Relaxed structures: As2Te3

In As2Te3, one Te atom in 18 (site 3 of 3) was replaced by Mn or Ag. All runs used one cell of 30 atoms, in which the atoms and the lattice relaxed.

As2Te3 (C2/m), relaxed in vdW-DF3-opt1 (Quantum ESPRESSO):
{"group": "C2/m", "cell": {"a": 14.288, "b": 4.059, "c": 9.877, "beta": 96.18}, "sites": [["As", "4i", 0.1153, 0, 0.444], ["As", "4i", 0.2014, 0.5, 0.1417], ["Te", "4i", 0.0294, 0.5, 0.2827], ["Te", "4i", 0.1232, 0, 0.9628], ["Te", "4i", 0.2187, 0.5, 0.6596]]}

Mn substituting for Te (site 3 of 3) in As2Te3 (C2/m), 1 in 18, spin-polarized, relaxed in r2SCAN+rVV10 (our DFT code):
30
Lattice="7.1546 -5.9342 -0.0404 -7.1546 -5.9342 0.0404 0.9134 0 -10.0994" pbc="T T T"
Te 6.136 -5.934 -9.859
Te -1.011 -7.978 -9.833
Te -1.011 -3.89 -9.833
As 3.611 -5.934 -8.702
As -3.598 -7.789 -8.449
As -3.598 -4.08 -8.449
Te 0.968 -9.888 -7.389
Te 0.968 -1.98 -7.389
Te 1.079 -5.934 -7.167
Te 4.564 -7.892 -6.821
Te -2.662 -5.934 -6.791
Te 4.564 -3.976 -6.821
As -5.741 -5.934 -5.657
As 2.21 -7.829 -5.598
As 2.21 -4.039 -5.598
As 6.295 -5.934 -4.613
As -0.744 -7.681 -3.958
As -0.744 -4.187 -3.958
Te 2.917 -5.934 -3.667
Te -3.354 -7.841 -3.597
Te -3.354 -4.028 -3.597
Te 0.003 -9.958 -2.853
Te 0.003 -1.91 -2.853
Mn 0.485 -5.934 -2.314
As 4.239 -7.967 -1.467
As 4.239 -3.901 -1.467
As -2.892 -5.934 -1.355
Te 1.637 -7.878 -0.557
Te 1.637 -3.99 -0.557
Te -5.355 -5.934 -0.32

Mn substituting for Te (site 3 of 3) in As2Te3 (C2/m), 1 in 18, spin-polarized, relaxed in rVV10 (our DFT code):
30
Lattice="6.8992 -6.1909 -0.2881 -6.8992 -6.1909 0.2881 1.2287 0 -10.4175" pbc="T T T"
Te 6.391 -6.191 -10.386
Te -0.549 -8.364 -10.04
Te -0.549 -4.017 -10.04
As 3.826 -6.191 -9.059
As -3.025 -8.116 -8.596
As -3.025 -4.266 -8.596
Te 1.074 -10.352 -7.584
Te 1.194 -6.191 -7.645
Te 1.074 -2.03 -7.584
Te 4.674 -8.266 -7.028
Te 4.674 -4.116 -7.028
Te -2.225 -6.191 -6.831
As 2.143 -8.186 -5.931
As 2.143 -4.196 -5.931
As -5.276 -6.191 -5.544
As 6.175 -6.191 -4.937
As -0.588 -7.965 -4.037
As -0.588 -4.417 -4.037
Te 2.913 -6.191 -3.842
Te -3.269 -8.182 -3.51
Te -3.269 -4.2 -3.51
Te 0.148 -10.344 -2.913
Te 0.148 -2.037 -2.913
Mn 0.563 -6.191 -2.434
As 4.188 -8.246 -1.683
As 4.188 -4.135 -1.683
As -2.678 -6.191 -1.463
Te 1.546 -8.121 -0.64
Te 1.546 -4.261 -0.64
Te -5.135 -6.191 -0.198

Ag substituting for Te (site 3 of 3) in As2Te3 (C2/m), 1 in 18, relaxed in r2SCAN+rVV10 (our DFT code):
30
Lattice="7.1005 -6.0614 -0.1106 -7.1005 -6.0614 0.1106 1.0151 0 -9.9963" pbc="T T T"
Te 6.234 -6.061 -9.785
Te -0.864 -8.151 -9.617
Te -0.864 -3.971 -9.617
As 3.688 -6.061 -8.67
As -3.332 -8.059 -8.49
As -3.332 -4.064 -8.49
Te 1.129 -10.143 -7.173
Te 1.114 -6.061 -7.239
Te 1.129 -1.98 -7.173
Te 4.61 -8.092 -6.728
Te -2.458 -6.061 -6.667
Te 4.61 -4.031 -6.728
As 2.171 -8.086 -5.718
As 2.171 -4.037 -5.718
As -4.87 -6.061 -5.541
As 5.818 -6.061 -4.501
As -0.93 -7.96 -4.036
As -0.93 -4.163 -4.036
Te 3.381 -6.061 -3.479
Te -3.472 -8.037 -3.396
Te -3.472 -4.086 -3.396
Te -0.154 -10.164 -2.825
Te -0.154 -1.959 -2.825
Ag 0.16 -6.061 -2.397
As 4.268 -8.05 -1.494
As 4.268 -4.073 -1.494
As -2.836 -6.061 -1.421
Te 1.696 -8.006 -0.497
Te 1.696 -4.117 -0.497
Te -5.251 -6.061 -0.297

Ag substituting for Te (site 3 of 3) in As2Te3 (C2/m), 1 in 18, relaxed in rVV10 (our DFT code):
30
Lattice="7.0969 -6.2289 -0.212 -7.0969 -6.2289 0.212 1.1539 0 -10.2167" pbc="T T T"
Te 6.424 -6.229 -10.053
Te -0.699 -8.366 -9.782
Te -0.699 -4.092 -9.782
As 3.816 -6.229 -8.889
As -3.217 -8.281 -8.614
As -3.217 -4.177 -8.614
Te 1.179 -10.416 -7.359
Te 1.185 -6.229 -7.443
Te 1.179 -2.041 -7.359
Te 4.736 -8.325 -6.886
Te 4.736 -4.132 -6.886
Te -2.328 -6.229 -6.723
As 2.228 -8.311 -5.859
As 2.228 -4.146 -5.859
As -4.814 -6.229 -5.591
As 5.912 -6.229 -4.665
As -0.89 -8.182 -4.149
As -0.89 -4.276 -4.149
Te 3.409 -6.229 -3.619
Te -3.477 -8.261 -3.419
Te -3.477 -4.197 -3.419
Te -0.053 -10.42 -2.873
Te -0.053 -2.038 -2.873
Ag 0.219 -6.229 -2.507
As 4.311 -8.272 -1.571
As 4.311 -4.186 -1.571
As -2.819 -6.229 -1.402
Te 1.68 -8.208 -0.547
Te 1.68 -4.25 -0.547
Te -5.29 -6.229 -0.239

Ag substituting for Te (site 3 of 3) in As2Te3 (C2/m), 1 in 18, relaxed in vdW-DF3-opt1 (Quantum ESPRESSO):
30
Lattice="6.919 -6.1131 -0.1962 -6.919 -6.1131 0.1962 1.1109 0 -9.9094" pbc="T T T"
Te 6.294 -6.113 -9.734
Te -0.669 -8.201 -9.485
Te -0.669 -4.025 -9.485
As 3.702 -6.113 -8.588
As -3.189 -8.134 -8.355
As -3.189 -4.092 -8.355
Te 1.125 -6.113 -7.232
Te 1.118 -10.218 -7.147
Te 1.118 -2.009 -7.147
Te 4.63 -8.171 -6.65
Te 4.63 -4.055 -6.65
Te -2.262 -6.113 -6.497
As 2.143 -8.157 -5.617
As 2.143 -4.069 -5.617
As -4.723 -6.113 -5.368
As 5.778 -6.113 -4.582
As -0.854 -8 -4.071
As -0.854 -4.226 -4.071
Te 3.304 -6.113 -3.518
Te -3.428 -8.119 -3.349
Te -3.428 -4.107 -3.349
Te -0.031 -10.218 -2.781
Te -0.031 -2.008 -2.781
Ag 0.215 -6.113 -2.425
As 4.23 -8.119 -1.548
As 4.23 -4.107 -1.548
As -2.707 -6.113 -1.355
Te 1.613 -8.057 -0.544
Te 1.613 -4.17 -0.544
Te -5.188 -6.113 -0.248
